Relaxed structures: Ta2WGe3Si3

In Ta2WGe3Si3, one Ta atom in 6 was replaced by Mn or Hf. All runs used one cell of 27 atoms, in which the atoms and the lattice relaxed.

Ta2WGe3Si3 (C2), relaxed in HSE06:
{"group": "C2", "cell": {"a": 4.802, "b": 8.407, "c": 6.6, "beta": 90.04}, "sites": [["Ge", "2b", 0, 0.1635, 0.5], ["Ge", "4c", 0.243, 0.9207, 0.8319], ["Si", "2b", 0, 0.8373, 0.5], ["Si", "4c", 0.2435, 0.079, 0.1693], ["Ta", "4c", 0.2476, 0.7489, 0.1645], ["W", "2b", 0, 0.502, 0.5]]}

Mn substituting for Ta in Ta2WGe3Si3 (C2), 1 in 6, relaxed in r2SCAN:
27
Lattice="-4.7783 -0.0123 -6.6143 2.4005 4.1637 -6.6147 2.3731 -4.1412 -6.6104" pbc="T T T"
Ge -0.007 -1.341 -16.542
Si 0.018 1.366 -16.532
Ge -1.168 0.661 -14.35
Ta -1.201 -2.068 -14.34
Si 1.182 -0.733 -14.292
Ge -1.244 -3.483 -12.119
Mn 1.202 -2.054 -12.094
Si -1.137 -0.681 -12.133
Si 3.595 -0.659 -12.109
Ge 1.158 0.63 -12.112
Ta -1.167 2.072 -12.135
Si 2.323 -2.731 -9.969
Ge 0.022 -1.385 -9.951
W -2.383 -0.036 -9.955
W -0.016 -4.133 -9.907
W 2.379 -0.016 -9.933
Si 0.013 1.341 -9.922
Ge 1.216 -3.486 -7.712
Ta -1.213 -2.061 -7.673
Si -3.598 -0.659 -7.737
Si 1.165 -0.643 -7.731
Ge -1.18 0.722 -7.677
Ta 1.181 2.087 -7.715
Ta 1.185 -2.044 -5.512
Si -1.177 -0.627 -5.471
Ge 1.122 0.693 -5.509
Ge -0.017 -1.346 -3.302

Mn substituting for Ta in Ta2WGe3Si3 (C2), 1 in 6, relaxed in PBEsol:
27
Lattice="-4.7605 -0.0113 -6.6079 2.3912 4.1457 -6.6087 2.3658 -4.1246 -6.6045" pbc="T T T"
Ge -0.005 -1.339 -16.526
Si 0.018 1.362 -16.518
Ta -1.197 -2.058 -14.328
Si 1.176 -0.726 -14.276
Ge -1.162 0.663 -14.336
Ge -1.228 -3.462 -12.107
Mn 1.195 -2.046 -12.087
Si -1.14 -0.682 -12.122
Si 3.577 -0.66 -12.098
Ge 1.16 0.635 -12.101
Ta -1.165 2.064 -12.124
Si 2.318 -2.723 -9.962
W -0.015 -4.122 -9.894
Ge 0.023 -1.379 -9.946
W -2.374 -0.031 -9.944
W 2.371 -0.013 -9.919
Si 0.009 1.341 -9.911
Ge 1.211 -3.468 -7.706
Ta -1.205 -2.053 -7.671
Si -3.582 -0.66 -7.729
Si 1.163 -0.648 -7.725
Ge -1.174 0.717 -7.668
Ta 1.179 2.076 -7.709
Ta 1.182 -2.037 -5.505
Si -1.178 -0.633 -5.468
Ge 1.124 0.693 -5.505
Ge -0.015 -1.343 -3.298

Mn substituting for Ta in Ta2WGe3Si3 (C2), 1 in 6, relaxed in HSE06:
27
Lattice="-4.7747 -0.0126 -6.601 2.3983 4.1616 -6.601 2.3681 -4.1347 -6.595" pbc="T T T"
Ge -0.01 -1.335 -16.505
Si 0.015 1.37 -16.494
Ta -1.198 -2.07 -14.307
Si 1.19 -0.728 -14.268
Ge -1.176 0.659 -14.323
Ge -1.256 -3.483 -12.093
Mn 1.207 -2.048 -12.062
Si -1.128 -0.671 -12.113
Si 3.6 -0.65 -12.084
Ge 1.147 0.623 -12.081
Ta -1.166 2.071 -12.108
W -0.022 -4.113 -9.892
Si 2.323 -2.72 -9.942
Ge 0.014 -1.387 -9.923
W -2.385 -0.039 -9.94
W 2.378 -0.022 -9.919
Si 0.016 1.338 -9.9
Ge 1.213 -3.478 -7.697
Si -3.598 -0.659 -7.723
Si 1.162 -0.636 -7.716
Ge -1.19 0.725 -7.666
Ta 1.176 2.093 -7.698
Ta -1.217 -2.058 -7.644
Ta 1.18 -2.04 -5.5
Si -1.168 -0.619 -5.453
Ge 1.109 0.689 -5.5
Ge -0.023 -1.345 -3.293

Hf substituting for Ta in Ta2WGe3Si3 (C2), 1 in 6, relaxed in r2SCAN:
27
Lattice="-4.8262 0.0053 -6.6342 2.406 4.222 -6.6324 2.415 -4.227 -6.6322" pbc="T T T"
Ge -0.001 -1.384 -16.583
Si -0.014 1.373 -16.582
Si 1.186 -0.657 -14.419
Ge -1.183 0.67 -14.384
Ta -1.196 -2.106 -14.347
Ge -1.264 -3.561 -12.152
Hf 1.211 -2.106 -12.173
Ge 1.164 0.679 -12.152
Ta -1.189 2.123 -12.171
Si 3.683 -0.656 -12.142
Si -1.197 -0.647 -12.134
W 2.415 -0.039 -9.961
Ge -0.014 -1.382 -9.939
W -2.422 -0.023 -9.93
Si 0.002 1.371 -9.949
Ge 1.244 -3.55 -7.75
Si -3.662 -0.672 -7.757
Si 1.174 -0.662 -7.758
Ge -1.18 0.666 -7.76
Ta -1.228 -2.103 -7.736
Ta 1.174 2.135 -7.72
Ta 1.216 -2.097 -5.541
Si -1.169 -0.698 -5.508
Ge 1.173 0.662 -5.508
Ge -0.003 -1.387 -3.314
W -2.408 0.01 -3.334
Si 0.02 1.376 -3.294

Hf substituting for Ta in Ta2WGe3Si3 (C2), 1 in 6, relaxed in PBEsol:
27
Lattice="-4.808 0.0043 -6.6269 2.3978 4.1991 -6.6251 2.4053 -4.2035 -6.6251" pbc="T T T"
Ge -0.001 -1.381 -16.565
Si -0.012 1.369 -16.564
Si 1.184 -0.659 -14.402
Ge -1.181 0.671 -14.368
Ta -1.194 -2.094 -14.333
Hf 1.208 -2.093 -12.16
Ta -1.186 2.111 -12.157
Ge -1.253 -3.537 -12.139
Si -1.194 -0.651 -12.121
Si 3.662 -0.658 -12.129
Ge 1.163 0.678 -12.139
Ge -0.012 -1.379 -9.929
W -2.413 -0.023 -9.921
W 2.405 -0.037 -9.95
Si 0.002 1.368 -9.939
Ge -1.179 0.667 -7.753
Ge 1.235 -3.526 -7.741
Ta -1.223 -2.091 -7.727
Si -3.643 -0.673 -7.748
Si 1.173 -0.664 -7.749
Ta 1.171 2.121 -7.713
Ta 1.212 -2.087 -5.533
Si -1.168 -0.696 -5.503
Ge 1.172 0.664 -5.503
Ge -0.003 -1.383 -3.31
W -2.399 0.007 -3.329
Si 0.017 1.372 -3.291

Hf substituting for Ta in Ta2WGe3Si3 (C2), 1 in 6, relaxed in HSE06:
27
Lattice="-4.8206 0.0056 -6.6207 2.4025 4.2185 -6.6185 2.412 -4.2236 -6.6183" pbc="T T T"
Ge -0.001 -1.384 -16.549
Si -0.016 1.373 -16.548
Si 1.186 -0.657 -14.389
Ge -1.182 0.668 -14.355
Ta -1.193 -2.106 -14.317
Ge -1.264 -3.559 -12.127
Hf 1.208 -2.106 -12.148
Si 3.679 -0.656 -12.117
Si -1.194 -0.646 -12.108
Ge 1.164 0.677 -12.126
Ta -1.185 2.12 -12.146
Ge -0.015 -1.381 -9.918
W -2.42 -0.022 -9.909
W 2.412 -0.041 -9.941
Si 0.002 1.369 -9.929
Ge 1.242 -3.547 -7.735
Ta -1.228 -2.102 -7.72
Si -3.659 -0.671 -7.741
Si 1.17 -0.659 -7.741
Ge -1.18 0.665 -7.745
Ta 1.171 2.134 -7.704
Ta 1.213 -2.096 -5.531
Si -1.168 -0.696 -5.498
Ge 1.171 0.662 -5.495
Ge -0.004 -1.385 -3.307
W -2.405 0.014 -3.328
Si 0.02 1.377 -3.286
